Relaxed structures: Hg2Ge2P3As

In Hg2Ge2P3As, a fraction x of the Hg atoms was replaced by Zn. Every composition used one cell of 8 atoms with 2 of these sites, and the atoms and the lattice relaxed.

Hg2Ge2P3As (C2), relaxed in LDA (VASP):
{"group": "C2", "cell": {"a": 12.384, "b": 5.706, "c": 5.735, "beta": 117.14}, "sites": [["As", "2a", 0, 0.7212, 0], ["Ge", "4c", 0.1263, 0.4853, 0.38], ["Hg", "4c", 0.1302, 0.9992, 0.8681], ["P", "2b", 0, 0.2654, 0.5], ["P", "4c", 0.2493, 0.2363, 0.2771]]}

Hg2Ge2P3As (C2), relaxed in r2SCAN (GPAW):
{"group": "C2", "cell": {"a": 12.436, "b": 5.788, "c": 5.82, "beta": 117.45}, "sites": [["As", "2a", 0, 0.7152, 0], ["Ge", "4c", 0.1263, 0.4855, 0.3797], ["Hg", "4c", 0.1299, 0.9991, 0.8679], ["P", "2b", 0, 0.2714, 0.5], ["P", "4c", 0.2492, 0.2362, 0.2829]]}

Hg2Ge2P3As (C2), relaxed in HSE06 (VASP):
{"group": "C2", "cell": {"a": 12.423, "b": 5.751, "c": 5.782, "beta": 117.24}, "sites": [["As", "2a", 0, 0.7148, 0], ["Ge", "4c", 0.1265, 0.4854, 0.3803], ["Hg", "4c", 0.1296, 0.9994, 0.8684], ["P", "2b", 0, 0.2711, 0.5], ["P", "4c", 0.2495, 0.2364, 0.2829]]}

ZnHgGe2P3As (P1), relaxed in LDA (VASP):
8
Lattice="6.1124 -2.7763 0.0583 6.118 2.7885 0.0581 -2.5755 -0.0028 4.9615" pbc="T T T"
Hg 10.299 0.004 0.752
P 2.324 1.253 1.314
Ge 6.678 -0.077 1.96
P 4.848 -1.376 2.628
Ge 2.976 -0.082 3.118
P 7.236 1.4 3.707
Zn -0.654 -0.008 4.329
As 3.627 1.305 4.984

ZnHgGe2P3As (P1), relaxed in HSE06 (VASP):
8
Lattice="6.1479 -2.8126 0.0385 6.1523 2.8223 0.0393 -2.6064 -0.0014 5.026" pbc="T T T"
Hg 10.367 -0.001 0.724
P 2.322 1.282 1.358
Ge 6.712 -0.077 1.965
P 4.864 -1.356 2.629
Ge 2.981 -0.082 3.14
P 7.287 1.409 3.698
Zn -0.681 -0.009 4.382
As 3.621 1.28 5.033

Zn2Ge2P3As (C2), relaxed in PBEsol (GPAW):
{"group": "C2", "cell": {"a": 12.136, "b": 5.477, "c": 5.497, "beta": 116.72}, "sites": [["As", "2a", 0, 0.7455, 0], ["Ge", "4c", 0.1262, 0.4847, 0.3808], ["P", "2b", 0, 0.2397, 0.5], ["P", "4c", 0.2498, 0.2385, 0.253], ["Zn", "4c", 0.1295, 0.9983, 0.8696]]}

Zn2Ge2P3As (C2), relaxed in LDA (VASP):
{"group": "C2", "cell": {"a": 12.066, "b": 5.438, "c": 5.456, "beta": 116.68}, "sites": [["As", "2a", 0, 0.7469, 0], ["Ge", "4c", 0.1263, 0.4847, 0.3809], ["P", "2b", 0, 0.2381, 0.5], ["P", "4c", 0.2498, 0.2387, 0.2511], ["Zn", "4c", 0.1292, 0.9982, 0.8696]]}

Zn2Ge2P3As (C2), relaxed in HSE06 (VASP):
{"group": "C2", "cell": {"a": 12.158, "b": 5.513, "c": 5.535, "beta": 116.82}, "sites": [["As", "2a", 0, 0.7385, 0], ["Ge", "4c", 0.1265, 0.4849, 0.3814], ["P", "2b", 0, 0.2464, 0.5], ["P", "4c", 0.2498, 0.2388, 0.2592], ["Zn", "4c", 0.1289, 0.9979, 0.8701]]}
